Relaxed structures: Ge3Si

One point defect at a time was put into Ge3Si: Ge vacancy (next to 2 Ge and 2 Si); Si-on-Ge antisite (next to 2 Ge and 2 Si); Ge vacancy (next to 3 Ge and 1 Si). The perfect cell has 32 atoms. Its lattice was held, and the atoms relaxed.

A neutral Ge vacancy (next to 2 Ge and 2 Si) in Ge3Si (P-1), 32-atom cell, relaxed in r2SCAN (VASP):
31
Lattice="-6.5715 -5.9528 0.0019 -5.3719 1.9811 -6.7606 7.7636 -1.979 -6.7633" pbc="T T T"
Ge 0.044 -2.024 -11.753
Ge 0.63 -3.986 -10.361
Ge 0.569 0.002 -10.414
Ge -3.596 -5.953 -9.934
Ge -3.649 -1.984 -9.934
Ge -3.005 -3.954 -8.633
Ge 3.577 -1.99 -8.635
Ge -2.995 -0.022 -8.64
Ge -0.572 -3.964 -8.209
Ge 5.999 -1.973 -8.18
Ge -0.579 -0.004 -8.22
Si -6.627 -3.899 -7.079
Si -6.56 -0.111 -7.141
Si 0.057 -5.917 -6.937
Si 0.043 -1.993 -6.943
Si 2.389 -5.955 -6.569
Si -4.289 -3.927 -6.595
Si 2.364 -1.982 -6.554
Si -4.255 -0.019 -6.585
Ge -3.635 -5.926 -5.334
Ge -10.203 -3.983 -5.326
Ge 2.958 -3.979 -5.318
Ge -3.603 -1.977 -5.328
Ge -7.752 -3.957 -4.96
Ge -1.175 -2.013 -4.857
Ge -1.2 -5.846 -4.833
Ge -0.598 0.028 -3.6
Ge -0.756 -3.905 -3.277
Ge -4.735 -5.912 -3.133
Ge -4.68 -2.069 -3.118
Ge -3.902 -4.028 -1.758

A neutral Ge vacancy (next to 2 Ge and 2 Si) in Ge3Si (P-1), 32-atom cell, relaxed in PBEsol (GPAW):
31
Lattice="-6.5849 -5.9672 0.0021 -5.3857 1.9893 -6.7739 7.7833 -1.988 -6.7767" pbc="T T T"
Ge 0.047 -2.04 -11.799
Ge 0.626 -4.01 -10.392
Ge 0.559 -0.007 -10.44
Ge -3.606 -5.962 -9.958
Ge -3.689 -1.985 -9.947
Ge 3.586 -1.998 -8.661
Ge -3.001 -0.015 -8.655
Ge -3.014 -3.957 -8.644
Ge -0.57 -3.981 -8.225
Ge 6.019 -2 -8.189
Ge -0.57 0.009 -8.217
Si -6.645 -3.805 -7.178
Si -6.624 -0.216 -7.232
Si 0.069 -5.941 -6.944
Si 0.045 -2.002 -6.937
Si 2.417 -5.975 -6.608
Si -4.312 -3.939 -6.605
Si 2.375 -1.991 -6.564
Si -4.304 -0.031 -6.613
Ge -10.233 -3.998 -5.353
Ge -3.634 -5.935 -5.34
Ge 2.956 -4.001 -5.323
Ge -3.606 -1.979 -5.339
Ge -7.76 -3.97 -5.019
Ge -1.189 -5.84 -4.82
Ge -1.168 -2.04 -4.824
Ge -0.583 0.046 -3.605
Ge -0.823 -3.925 -3.151
Ge -4.717 -5.893 -3.116
Ge -4.696 -2.086 -3.125
Ge -3.789 -4 -1.745

A neutral Si-on-Ge antisite (next to 2 Ge and 2 Si) in Ge3Si (P-1), 32-atom cell, relaxed in r2SCAN (VASP):
32
Lattice="-6.5715 -5.9528 0.0019 -5.3719 1.9811 -6.7606 7.7636 -1.979 -6.7633" pbc="T T T"
Ge 0.011 -1.989 -11.666
Ge 0.589 -3.968 -10.351
Ge 0.585 0 -10.359
Ge -3.576 -5.953 -9.932
Ge -3.579 -1.988 -9.926
Ge -2.995 -3.97 -8.623
Ge 3.573 -1.984 -8.627
Ge -2.993 -0.003 -8.624
Ge -0.575 -3.966 -8.192
Si -7.144 -1.985 -8.195
Ge 5.993 -1.983 -8.196
Ge -0.574 0.006 -8.194
Si 0.038 -5.95 -6.963
Si -6.542 -3.938 -6.986
Si 0.036 -1.98 -6.96
Si -6.542 -0.031 -6.985
Si 2.359 -5.95 -6.561
Si -4.221 -3.963 -6.559
Si 2.355 -1.984 -6.557
Si -4.221 -0.007 -6.56
Ge -3.609 -5.948 -5.332
Ge -10.18 -3.975 -5.329
Ge 2.958 -3.968 -5.325
Ge -3.6 -1.983 -5.328
Ge -1.188 -5.941 -4.893
Ge -7.758 -3.965 -4.908
Ge -1.181 -1.982 -4.886
Ge -0.628 -3.964 -3.557
Ge -0.6 0.012 -3.591
Ge -4.759 -5.949 -3.166
Ge -4.76 -1.995 -3.167
Ge -4.152 -3.97 -1.853

A neutral Si-on-Ge antisite (next to 2 Ge and 2 Si) in Ge3Si (P-1), 32-atom cell, relaxed in PBEsol (GPAW):
32
Lattice="-6.5849 -5.9672 0.0021 -5.3857 1.9893 -6.7739 7.7833 -1.988 -6.7767" pbc="T T T"
Ge 0.012 -1.996 -11.691
Ge 0.593 -3.981 -10.372
Ge 0.586 -0.001 -10.38
Ge -3.582 -5.968 -9.951
Ge -3.587 -1.991 -9.945
Ge -3.001 -3.978 -8.639
Ge 3.583 -1.989 -8.644
Ge -3.001 0 -8.64
Ge -0.574 -3.977 -8.208
Si -7.159 -1.988 -8.209
Ge 6.009 -1.993 -8.212
Ge -0.575 0.006 -8.21
Si 0.044 -5.967 -6.977
Si -6.554 -3.944 -7.002
Si 0.04 -1.986 -6.974
Si -6.557 -0.031 -7.001
Si 2.366 -5.968 -6.574
Si -4.233 -3.972 -6.571
Si 2.36 -1.99 -6.569
Si -4.235 -0.005 -6.573
Ge -3.615 -5.963 -5.342
Ge -10.204 -3.981 -5.339
Ge 2.967 -3.98 -5.335
Ge -3.608 -1.986 -5.338
Ge -1.188 -5.959 -4.903
Ge -7.774 -3.974 -4.919
Ge -1.183 -1.989 -4.896
Ge -0.627 -3.976 -3.564
Ge -0.602 0.012 -3.599
Ge -4.768 -5.962 -3.171
Ge -4.77 -1.997 -3.173
Ge -4.16 -3.978 -1.856

A neutral Ge vacancy (next to 3 Ge and 1 Si) in Ge3Si (P-1), 32-atom cell, relaxed in r2SCAN (VASP):
31
Lattice="-6.5715 -5.9528 0.0019 -5.3719 1.9811 -6.7606 7.7636 -1.979 -6.7633" pbc="T T T"
Ge 0.03 -2.072 -11.636
Ge 0.508 -4.303 -10.555
Ge 0.599 -0.017 -10.333
Ge -3.539 -5.955 -9.939
Ge -3.556 -1.988 -9.926
Ge -2.989 -3.98 -8.601
Ge 3.549 -1.994 -8.626
Ge -3.013 0.017 -8.628
Ge -0.537 -3.999 -8.261
Ge 6 -1.969 -8.249
Ge -7.126 -1.993 -8.144
Ge -0.582 0.052 -8.14
Si 0.043 -5.97 -6.959
Si 0.026 -1.992 -6.986
Si -6.516 0.033 -6.96
Si -6.59 -3.944 -6.823
Si 2.345 -1.977 -6.551
Si 2.397 -5.984 -6.533
Si -4.25 -3.964 -6.533
Si -4.18 0.022 -6.524
Ge -3.613 -5.943 -5.31
Ge -10.004 -3.978 -5.276
Ge 2.976 -3.968 -5.335
Ge -3.596 -1.987 -5.316
Ge -1.184 -5.948 -4.889
Ge -1.174 -1.902 -4.887
Ge -0.697 0.276 -3.732
Ge -0.597 -3.942 -3.565
Ge -4.838 -5.914 -3.182
Ge -4.84 -2.009 -3.193
Ge -4.176 -3.952 -1.861

A neutral Ge vacancy (next to 3 Ge and 1 Si) in Ge3Si (P-1), 32-atom cell, relaxed in PBEsol (GPAW):
31
Lattice="-6.5849 -5.9672 0.0021 -5.3857 1.9893 -6.7739 7.7833 -1.988 -6.7767" pbc="T T T"
Ge 0.039 -2.088 -11.651
Ge 0.472 -4.43 -10.677
Ge 0.602 -0.019 -10.342
Ge -3.531 -5.968 -9.982
Ge -3.555 -1.996 -9.944
Ge 3.549 -2.002 -8.651
Ge -2.996 -3.998 -8.612
Ge -3.018 0.022 -8.639
Ge -0.523 -4.022 -8.317
Ge 6.02 -1.978 -8.301
Ge -7.135 -2.008 -8.129
Ge -0.578 0.08 -8.127
Si 0.055 -5.994 -6.983
Si 0.019 -2.008 -7.011
Si -6.52 0.051 -6.971
Si -6.664 -3.942 -6.7
Si 2.344 -1.977 -6.565
Si 2.412 -6.016 -6.541
Si -4.287 -3.97 -6.541
Si -4.175 0.044 -6.52
Ge 2.989 -3.981 -5.351
Ge -3.626 -5.951 -5.313
Ge -9.913 -3.974 -5.269
Ge -3.604 -1.99 -5.323
Ge -1.184 -5.965 -4.903
Ge -1.169 -1.902 -4.885
Ge -0.718 0.358 -3.807
Ge -0.596 -3.956 -3.555
Ge -4.866 -5.927 -3.184
Ge -4.888 -2.015 -3.21
Ge -4.183 -3.953 -1.865
